Relaxed structures: In6PAs3Sb2

In In6PAs3Sb2, every In atom was replaced by Al or Ga. Each began in the structure of In6PAs3Sb2, and the atoms and the lattice relaxed within its symmetry.

Ga6PAs3Sb2 (P3m1), relaxed in PBE:
{"group": "P3m1", "cell": {"a": 3.782, "c": 20.215}, "sites": [["As", "1a", 0, 0, 0.0022], ["As", "1b", "1/3", "2/3", 0.1656], ["As", "1b", "1/3", "2/3", 0.6622], ["Ga", "1a", 0, 0, 0.2359], ["Ga", "1a", 0, 0, 0.7301], ["Ga", "1b", "1/3", "2/3", 0.4405], ["Ga", "1b", "1/3", "2/3", 0.9322], ["Ga", "1c", "2/3", "1/3", 0.0839], ["Ga", "1c", "2/3", "1/3", 0.578], ["P", "1a", 0, 0, 0.5022], ["Sb", "1c", "2/3", "1/3", 0.3359], ["Sb", "1c", "2/3", "1/3", 0.8312]]}

Ga6PAs3Sb2 (P3m1), held on the lattice of In6PAs3Sb2, relaxed in PBE:
{"group": "P3m1", "cell": {"a": 4.064, "c": 21.053}, "sites": [["As", "1a", 0, 0, 0.9904], ["As", "1b", "1/3", "2/3", 0.1266], ["As", "1b", "1/3", "2/3", 0.6869], ["Ga", "1a", 0, 0, 0.2003], ["Ga", "1a", 0, 0, 0.7555], ["Ga", "1b", "1/3", "2/3", 0.4965], ["Ga", "1b", "1/3", "2/3", 0.9242], ["Ga", "1c", "2/3", "1/3", 0.0604], ["Ga", "1c", "2/3", "1/3", 0.6251], ["P", "1a", 0, 0, 0.5199], ["Sb", "1c", "2/3", "1/3", 0.273], ["Sb", "1c", "2/3", "1/3", 0.8411]]}
